Relaxed structures: Cd2SeTe

In Cd2SeTe, one Te atom in 9 was replaced by S, Cl or I. All runs used one cell of 36 atoms, in which the atoms and the lattice relaxed.

S substituting for Te in Cd2SeTe (P3m1), 1 in 9, relaxed in r2SCAN:
{"group": "R3m", "cell": {"a": 13.381, "c": 21.874}, "sites": [["Cd", "3a", 0, 0, 0.116], ["Cd", "3a", 0, 0, 0.4493], ["Cd", "3a", 0, 0, 0.773], ["Cd", "9b", 0.1028, 0.2056, 0.6111], ["Cd", "9b", 0.1105, 0.5552, 0.9392], ["Cd", "9b", 0.1106, 0.2213, 0.9367], ["Cd", "18c", 0.0006, 0.3314, 0.4501], ["S", "3a", 0, 0, 0.6539], ["Se", "9b", 0.1098, 0.2196, 0.4889], ["Se", "9b", 0.1098, 0.2197, 0.8153], ["Se", "9b", 0.111, 0.5555, 0.8182], ["Te", "3a", 0, 0, 0.3204], ["Te", "3a", 0, 0, 0.9867], ["Te", "18c", 0.0011, 0.3321, 0.6536]]}

S substituting for Te in Cd2SeTe (P3m1), 1 in 9, relaxed in PBEsol:
{"group": "R3m", "cell": {"a": 13.252, "c": 21.671}, "sites": [["Cd", "3a", 0, 0, 0.116], ["Cd", "3a", 0, 0, 0.4492], ["Cd", "3a", 0, 0, 0.7729], ["Cd", "9b", 0.1028, 0.2056, 0.6112], ["Cd", "9b", 0.1104, 0.5552, 0.9393], ["Cd", "9b", 0.1106, 0.2212, 0.9366], ["Cd", "18c", 0.0006, 0.3313, 0.45], ["S", "3a", 0, 0, 0.6539], ["Se", "9b", 0.1098, 0.2196, 0.489], ["Se", "9b", 0.1099, 0.2198, 0.8152], ["Se", "9b", 0.111, 0.5555, 0.8183], ["Te", "3a", 0, 0, 0.3205], ["Te", "3a", 0, 0, 0.9868], ["Te", "18c", 0.001, 0.3356, 0.3203]]}

S substituting for Te in Cd2SeTe (P3m1), 1 in 9, relaxed in r2SCAN+rVV10:
{"group": "R3m", "cell": {"a": 13.299, "c": 21.759}, "sites": [["Cd", "3a", 0, 0, 0.116], ["Cd", "3a", 0, 0, 0.4493], ["Cd", "3a", 0, 0, 0.7729], ["Cd", "9b", 0.1028, 0.2056, 0.6112], ["Cd", "9b", 0.1104, 0.5552, 0.9391], ["Cd", "9b", 0.1106, 0.2213, 0.9364], ["Cd", "18c", 0.0006, 0.3312, 0.4501], ["S", "3a", 0, 0, 0.654], ["Se", "9b", 0.1098, 0.2196, 0.4891], ["Se", "9b", 0.1098, 0.2197, 0.8151], ["Se", "9b", 0.111, 0.5555, 0.8181], ["Te", "3a", 0, 0, 0.3206], ["Te", "3a", 0, 0, 0.9867], ["Te", "18c", 0.001, 0.3356, 0.3204]]}

Cl substituting for Te in Cd2SeTe (P3m1), 1 in 9, relaxed in r2SCAN:
{"group": "R3m", "cell": {"a": 13.463, "c": 22.098}, "sites": [["Cd", "3a", 0, 0, 0.3006], ["Cd", "3a", 0, 0, 0.6146], ["Cd", "3a", 0, 0, 0.9488], ["Cd", "9b", 0.1082, 0.5541, 0.106], ["Cd", "9b", 0.1092, 0.5546, 0.7717], ["Cd", "9b", 0.1105, 0.2209, 0.7701], ["Cd", "18c", 0.0017, 0.3344, 0.6177], ["Cl", "3a", 0, 0, 0.141], ["Se", "9b", 0.1077, 0.5538, 0.9849], ["Se", "9b", 0.1098, 0.2196, 0.9859], ["Se", "9b", 0.1108, 0.2215, 0.6503], ["Te", "3a", 0, 0, 0.4852], ["Te", "3a", 0, 0, 0.8201], ["Te", "18c", 0.0037, 0.3349, 0.8212]]}

Cl substituting for Te in Cd2SeTe (P3m1), 1 in 9, relaxed in PBEsol:
{"group": "R3m", "cell": {"a": 13.338, "c": 21.908}, "sites": [["Cd", "3a", 0, 0, 0.3081], ["Cd", "3a", 0, 0, 0.614], ["Cd", "3a", 0, 0, 0.9481], ["Cd", "9b", 0.107, 0.5535, 0.1068], ["Cd", "9b", 0.1102, 0.5551, 0.7713], ["Cd", "9b", 0.1105, 0.2209, 0.7697], ["Cd", "18c", 0.0018, 0.3347, 0.6173], ["Cl", "3a", 0, 0, 0.1391], ["Se", "9b", 0.1068, 0.5534, 0.9856], ["Se", "9b", 0.1099, 0.2197, 0.9853], ["Se", "9b", 0.1107, 0.2215, 0.6499], ["Te", "3a", 0, 0, 0.4846], ["Te", "3a", 0, 0, 0.8196], ["Te", "18c", 0.0043, 0.3352, 0.8212]]}

Cl substituting for Te in Cd2SeTe (P3m1), 1 in 9, relaxed in r2SCAN+rVV10:
{"group": "R3m", "cell": {"a": 13.379, "c": 21.908}, "sites": [["Cd", "3a", 0, 0, 0.2885], ["Cd", "3a", 0, 0, 0.6145], ["Cd", "3a", 0, 0, 0.9494], ["Cd", "9b", 0.1095, 0.5547, 0.1043], ["Cd", "9b", 0.1096, 0.5548, 0.7735], ["Cd", "9b", 0.1104, 0.2209, 0.7703], ["Cd", "18c", 0.0018, 0.3348, 0.6182], ["Cl", "3a", 0, 0, 0.1477], ["Se", "9b", 0.1096, 0.2192, 0.9871], ["Se", "9b", 0.1096, 0.5548, 0.9831], ["Se", "9b", 0.1107, 0.2213, 0.6503], ["Te", "3a", 0, 0, 0.4852], ["Te", "3a", 0, 0, 0.8207], ["Te", "18c", 0.0025, 0.3338, 0.8215]]}

I substituting for Te in Cd2SeTe (P3m1), 1 in 9, relaxed in r2SCAN:
{"group": "R3m", "cell": {"a": 13.532, "c": 22.112}, "sites": [["Cd", "3a", 0, 0, 0.1148], ["Cd", "3a", 0, 0, 0.4498], ["Cd", "3a", 0, 0, 0.7996], ["Cd", "9b", 0.0946, 0.5473, 0.2691], ["Cd", "9b", 0.109, 0.5545, 0.6062], ["Cd", "9b", 0.1101, 0.2202, 0.27], ["Cd", "18c", 0.0005, 0.3327, 0.1176], ["I", "3a", 0, 0, 0.6536], ["Se", "9b", 0.1083, 0.5542, 0.4853], ["Se", "9b", 0.1107, 0.2213, 0.1502], ["Se", "9b", 0.1107, 0.2213, 0.4842], ["Te", "3a", 0, 0, 0.3205], ["Te", "3a", 0, 0, 0.9852], ["Te", "18c", 0.0013, 0.3361, 0.9876]]}

I substituting for Te in Cd2SeTe (P3m1), 1 in 9, relaxed in PBEsol:
{"group": "R3m", "cell": {"a": 13.398, "c": 21.897}, "sites": [["Cd", "3a", 0, 0, 0.2985], ["Cd", "3a", 0, 0, 0.6147], ["Cd", "3a", 0, 0, 0.9497], ["Cd", "9b", 0.0956, 0.5478, 0.7696], ["Cd", "9b", 0.1092, 0.5546, 0.1061], ["Cd", "9b", 0.1101, 0.2202, 0.7699], ["Cd", "18c", 0.0004, 0.3343, 0.2842], ["I", "3a", 0, 0, 0.1542], ["Se", "9b", 0.1084, 0.5542, 0.9852], ["Se", "9b", 0.1106, 0.2212, 0.6501], ["Se", "9b", 0.1107, 0.2213, 0.9843], ["Te", "3a", 0, 0, 0.4852], ["Te", "3a", 0, 0, 0.8206], ["Te", "18c", 0.0014, 0.3318, 0.8211]]}

I substituting for Te in Cd2SeTe (P3m1), 1 in 9, relaxed in r2SCAN+rVV10:
{"group": "R3m", "cell": {"a": 13.449, "c": 21.973}, "sites": [["Cd", "3a", 0, 0, 0.1144], ["Cd", "3a", 0, 0, 0.4499], ["Cd", "3a", 0, 0, 0.7995], ["Cd", "9b", 0.0951, 0.5475, 0.2695], ["Cd", "9b", 0.1087, 0.5544, 0.6059], ["Cd", "9b", 0.11, 0.22, 0.2696], ["Cd", "18c", 0.0003, 0.3343, 0.7845], ["I", "3a", 0, 0, 0.6543], ["Se", "9b", 0.1081, 0.5541, 0.485], ["Se", "9b", 0.1105, 0.2211, 0.4843], ["Se", "9b", 0.1106, 0.2212, 0.1499], ["Te", "3a", 0, 0, 0.3206], ["Te", "3a", 0, 0, 0.9849], ["Te", "18c", 0.0015, 0.3364, 0.9878]]}
